Relaxed structures: HfGeN2O

Biaxial strain was applied to HfGeN2O in the (001) plane. Positive strain is tensile. Indices refer to the conventional cell of the ordered crystal (Cc). The atoms and the rest of the lattice relaxed, so that the only stress is the imposed one.

HfGeN2O (Cc), relaxed in HSE06 (VASP):
{"group": "Cc", "cell": {"a": 10.171, "b": 6.168, "c": 5.409, "beta": 90.42}, "sites": [["Ge", "4a", 0.3232, 0.355, 0.6299], ["Hf", "4a", 0.1776, 0.1651, 0.1155], ["N", "4a", 0.2276, 0.1287, 0.7546], ["N", "4a", 0.2798, 0.4002, 0.3056], ["O", "4a", 0.4918, 0.3026, 0.6664]]}

HfGeN2O (Cc), relaxed in PBEsol (VASP):
{"group": "Cc", "cell": {"a": 10.201, "b": 6.174, "c": 5.403, "beta": 90.42}, "sites": [["Ge", "4a", 0.1764, 0.1452, 0.8703], ["Hf", "4a", 0.323, 0.3352, 0.3852], ["N", "4a", 0.2193, 0.1017, 0.1964], ["N", "4a", 0.2735, 0.371, 0.7466], ["O", "4a", 0.0078, 0.2001, 0.8294]]}

HfGeN2O (Cc), -0.5% biaxial strain in the (001) plane, relaxed in HSE06 (VASP):
{"group": "Cc", "cell": {"a": 10.121, "b": 6.138, "c": 5.436, "beta": 90.5}, "sites": [["Ge", "4a", 0.177, 0.1457, 0.8701], ["Hf", "4a", 0.322, 0.3338, 0.3862], ["N", "4a", 0.2203, 0.0987, 0.1927], ["N", "4a", 0.2726, 0.3724, 0.7455], ["O", "4a", 0.0081, 0.2, 0.8336]]}

HfGeN2O (Cc), -0.5% biaxial strain in the (001) plane, relaxed in PBEsol (VASP):
{"group": "Cc", "cell": {"a": 10.15, "b": 6.143, "c": 5.428, "beta": 90.53}, "sites": [["Ge", "4a", 0.1766, 0.146, 0.8703], ["Hf", "4a", 0.3226, 0.334, 0.3869], ["N", "4a", 0.2191, 0.1008, 0.195], ["N", "4a", 0.274, 0.3719, 0.7469], ["O", "4a", 0.0077, 0.2033, 0.8289]]}

HfGeN2O (Cc), -0.5% biaxial strain in the (001) plane, relaxed in r2SCAN (VASP):
{"group": "Cc", "cell": {"a": 10.132, "b": 6.151, "c": 5.425, "beta": 90.65}, "sites": [["Ge", "4a", 0.1766, 0.1461, 0.8705], ["Hf", "4a", 0.3227, 0.3339, 0.3866], ["N", "4a", 0.2178, 0.1011, 0.1959], ["N", "4a", 0.275, 0.3706, 0.7478], ["O", "4a", 0.0079, 0.2052, 0.8272]]}

HfGeN2O (Cc), -1% biaxial strain in the (001) plane, relaxed in HSE06 (VASP):
{"group": "Cc", "cell": {"a": 10.07, "b": 6.107, "c": 5.459, "beta": 90.57}, "sites": [["Ge", "4a", 0.1771, 0.1467, 0.8701], ["Hf", "4a", 0.3216, 0.3323, 0.3877], ["N", "4a", 0.2201, 0.0977, 0.1912], ["N", "4a", 0.2732, 0.3734, 0.7458], ["O", "4a", 0.0079, 0.2036, 0.8333]]}

HfGeN2O (Cc), -1% biaxial strain in the (001) plane, relaxed in PBEsol (VASP):
{"group": "Cc", "cell": {"a": 10.099, "b": 6.112, "c": 5.451, "beta": 90.63}, "sites": [["Ge", "4a", 0.3233, 0.3531, 0.6296], ["Hf", "4a", 0.1777, 0.1674, 0.1116], ["N", "4a", 0.2252, 0.1273, 0.7527], ["N", "4a", 0.2812, 0.4001, 0.3064], ["O", "4a", 0.4925, 0.293, 0.6717]]}

HfGeN2O (Cc), -1% biaxial strain in the (001) plane, relaxed in r2SCAN (VASP):
{"group": "Cc", "cell": {"a": 10.081, "b": 6.12, "c": 5.445, "beta": 90.77}, "sites": [["Ge", "4a", 0.1766, 0.147, 0.8705], ["Hf", "4a", 0.3225, 0.3326, 0.3881], ["N", "4a", 0.2171, 0.1005, 0.195], ["N", "4a", 0.2761, 0.3711, 0.7485], ["O", "4a", 0.0078, 0.2095, 0.8259]]}

HfGeN2O (Cc), -1.5% biaxial strain in the (001) plane, relaxed in HSE06 (VASP):
{"group": "Cc", "cell": {"a": 10.019, "b": 6.076, "c": 5.481, "beta": 90.65}, "sites": [["Ge", "4a", 0.3228, 0.3523, 0.63], ["Hf", "4a", 0.1788, 0.1693, 0.1108], ["N", "4a", 0.2261, 0.1254, 0.7538], ["N", "4a", 0.2801, 0.4035, 0.3105], ["O", "4a", 0.4923, 0.2927, 0.6669]]}

HfGeN2O (Cc), -1.5% biaxial strain in the (001) plane, relaxed in PBEsol (VASP):
{"group": "Cc", "cell": {"a": 10.048, "b": 6.081, "c": 5.472, "beta": 90.68}, "sites": [["Ge", "4a", 0.1767, 0.148, 0.8703], ["Hf", "4a", 0.322, 0.3309, 0.3899], ["N", "4a", 0.2182, 0.0989, 0.1921], ["N", "4a", 0.2758, 0.3736, 0.7479], ["O", "4a", 0.0073, 0.2116, 0.8278]]}

HfGeN2O (Cc), -1.5% biaxial strain in the (001) plane, relaxed in r2SCAN (VASP):
{"group": "Cc", "cell": {"a": 10.03, "b": 6.089, "c": 5.47, "beta": 90.75}, "sites": [["Ge", "4a", 0.1767, 0.1483, 0.8705], ["Hf", "4a", 0.322, 0.3308, 0.3893], ["N", "4a", 0.2168, 0.0992, 0.193], ["N", "4a", 0.2769, 0.3723, 0.7485], ["O", "4a", 0.0077, 0.214, 0.8267]]}

HfGeN2O (Cc), -1.5% biaxial strain in the (001) plane, other dimensions held, relaxed in HSE06 (VASP):
{"group": "Cc", "cell": {"a": 10.019, "b": 6.076, "c": 5.412, "beta": 90.41}, "sites": [["Ge", "4a", 0.1759, 0.1489, 0.8709], ["Hf", "4a", 0.3225, 0.3303, 0.3875], ["N", "4a", 0.2158, 0.0991, 0.1943], ["N", "4a", 0.2776, 0.3716, 0.7495], ["O", "4a", 0.0082, 0.2158, 0.8259]]}

HfGeN2O (Cc), -1.5% biaxial strain in the (001) plane, other dimensions held, relaxed in PBEsol (VASP):
{"group": "Cc", "cell": {"a": 10.048, "b": 6.081, "c": 5.404, "beta": 90.42}, "sites": [["Ge", "4a", 0.1753, 0.1491, 0.8713], ["Hf", "4a", 0.3234, 0.3307, 0.3879], ["N", "4a", 0.2138, 0.102, 0.1974], ["N", "4a", 0.2797, 0.3703, 0.7511], ["O", "4a", 0.0079, 0.2202, 0.8203]]}

HfGeN2O (Cc), -1.5% biaxial strain in the (001) plane, other dimensions held, relaxed in r2SCAN (VASP):
{"group": "Cc", "cell": {"a": 10.03, "b": 6.089, "c": 5.404, "beta": 90.52}, "sites": [["Ge", "4a", 0.1754, 0.1493, 0.8713], ["Hf", "4a", 0.3234, 0.3305, 0.3875], ["N", "4a", 0.2125, 0.102, 0.198], ["N", "4a", 0.2806, 0.3692, 0.7517], ["O", "4a", 0.0082, 0.222, 0.8196]]}
